Relaxed structures: CrMn2GaN

In CrMn2GaN, every Ga atom was replaced by Al, Sc, Fe or In. Each began in the structure of CrMn2GaN, and the atoms and the lattice relaxed within its symmetry.

CrMn2GaN (P4/mmm), spin-polarized, relaxed in PBE (VASP):
{"group": "P4/mmm", "cell": {"a": 3.8, "c": 7.621}, "sites": [["Cr", "2f", 0, 0.5, 0], ["Ga", "2g", 0, 0, 0.2523], ["Mn", "2e", 0, 0.5, 0.5], ["Mn", "2h", 0.5, 0.5, 0.2523], ["N", "1c", 0.5, 0.5, 0], ["N", "1d", 0.5, 0.5, 0.5]]}

CrMn2AlN (P4/mmm), spin-polarized, relaxed in PBE (VASP) (doubtful):
{"group": "P4/mmm", "cell": {"a": 3.793, "c": 7.595}, "sites": [["Al", "2g", 0, 0, 0.2538], ["Cr", "2f", 0, 0.5, 0], ["Mn", "2e", 0, 0.5, 0.5], ["Mn", "2h", 0.5, 0.5, 0.252], ["N", "1c", 0.5, 0.5, 0], ["N", "1d", 0.5, 0.5, 0.5]]}

CrMn2ScN (P4/mmm), spin-polarized, relaxed in PBE (VASP) (doubtful):
{"group": "P4/mmm", "cell": {"a": 3.899, "c": 7.776}, "sites": [["Cr", "2f", 0, 0.5, 0], ["Mn", "2e", 0, 0.5, 0.5], ["Mn", "2h", 0.5, 0.5, 0.2514], ["N", "1c", 0.5, 0.5, 0], ["N", "1d", 0.5, 0.5, 0.5], ["Sc", "2g", 0, 0, 0.2527]]}

CrMn2AlN (P4/mmm), held on the lattice of CrMn2GaN, spin-polarized, relaxed in LDA (Quantum ESPRESSO):
{"group": "P4/mmm", "cell": {"a": 3.717, "c": 7.408}, "sites": [["Al", "2g", 0, 0, 0.2562], ["Cr", "2f", 0, 0.5, 0], ["Mn", "2e", 0, 0.5, 0.5], ["Mn", "2h", 0.5, 0.5, 0.2518], ["N", "1c", 0.5, 0.5, 0], ["N", "1d", 0.5, 0.5, 0.5]]}

CrMn2AlN (P4/mmm), held on the lattice of CrMn2GaN, spin-polarized, relaxed in PBE (VASP) (doubtful):
{"group": "P4/mmm", "cell": {"a": 3.8, "c": 7.621}, "sites": [["Al", "2g", 0, 0, 0.2537], ["Cr", "2f", 0, 0.5, 0], ["Mn", "2e", 0, 0.5, 0.5], ["Mn", "2h", 0.5, 0.5, 0.252], ["N", "1c", 0.5, 0.5, 0], ["N", "1d", 0.5, 0.5, 0.5]]}
